Relaxed structures: LiYS2

In LiYS2, every Li atom was replaced by Na or Ag. Each began in the structure of LiYS2, and the atoms and the lattice relaxed within its symmetry.

LiYS2 (I41/amd), relaxed in OFR2 (VASP):
{"group": "I4_1/amd", "origin": 2, "cell": {"a": 5.383, "c": 10.986}, "sites": [["Li", "4b", 0, 0.25, 0.375], ["S", "8e", 0, 0.25, 0.1209], ["Y", "4a", 0, 0.25, 0.875]]}

LiYS2 (I41/amd), relaxed in optB88-vdW (CP2K):
{"group": "I4_1/amd", "origin": 2, "cell": {"a": 5.431, "c": 11.107}, "sites": [["Li", "4b", 0, 0.25, 0.375], ["S", "8e", 0, 0.25, 0.1204], ["Y", "4a", 0, 0.25, 0.875]]}

NaYS2 (I41/amd), relaxed in r2SCAN (our DFT code):
{"group": "I4_1/amd", "origin": 2, "cell": {"a": 5.545, "c": 11.553}, "sites": [["Na", "4b", 0, 0.25, 0.375], ["S", "8e", 0, 0.25, 0.1106], ["Y", "4a", 0, 0.25, 0.875]]}

NaYS2 (I41/amd), relaxed in PBEsol (our DFT code):
{"group": "I4_1/amd", "origin": 2, "cell": {"a": 5.495, "c": 11.449}, "sites": [["Na", "4b", 0, 0.25, 0.375], ["S", "8e", 0, 0.25, 0.1106], ["Y", "4a", 0, 0.25, 0.875]]}

NaYS2 (I41/amd), relaxed in OFR2 (VASP):
{"group": "I4_1/amd", "origin": 2, "cell": {"a": 5.496, "c": 11.41}, "sites": [["Na", "4b", 0, 0.25, 0.375], ["S", "8e", 0, 0.25, 0.1118], ["Y", "4a", 0, 0.25, 0.875]]}

AgYS2 (I41/amd), unstable to distortion according to a learned potential, relaxed in r2SCAN (our DFT code):
{"group": "I4_1/amd", "origin": 2, "cell": {"a": 5.436, "c": 11.895}, "sites": [["Ag", "4b", 0, 0.25, 0.375], ["S", "8e", 0, 0.25, 0.1052], ["Y", "4a", 0, 0.25, 0.875]]}

AgYS2 (I41/amd), unstable to distortion according to a learned potential, relaxed in PBEsol (our DFT code):
{"group": "I4_1/amd", "origin": 2, "cell": {"a": 5.379, "c": 11.555}, "sites": [["Ag", "4b", 0, 0.25, 0.375], ["S", "8e", 0, 0.25, 0.1097], ["Y", "4a", 0, 0.25, 0.875]]}

AgYS2 (I41/amd), unstable to distortion according to a learned potential, relaxed in r2SCAN+D3(BJ) (our DFT code):
{"group": "I4_1/amd", "origin": 2, "cell": {"a": 5.423, "c": 11.663}, "sites": [["Ag", "4b", 0, 0.25, 0.375], ["S", "8e", 0, 0.25, 0.1085], ["Y", "4a", 0, 0.25, 0.875]]}

AgYS2 (I41/amd), unstable to distortion according to a learned potential, relaxed in OFR2 (VASP):
{"group": "I4_1/amd", "origin": 2, "cell": {"a": 5.391, "c": 11.688}, "sites": [["Ag", "4b", 0, 0.25, 0.375], ["S", "8e", 0, 0.25, 0.1074], ["Y", "4a", 0, 0.25, 0.875]]}

AgYS2 (I41/amd), unstable to distortion according to a learned potential, relaxed in optB88-vdW (CP2K):
{"group": "I4_1/amd", "origin": 2, "cell": {"a": 5.452, "c": 11.934}, "sites": [["Ag", "4b", 0, 0.25, 0.375], ["S", "8e", 0, 0.25, 0.1042], ["Y", "4a", 0, 0.25, 0.875]]}
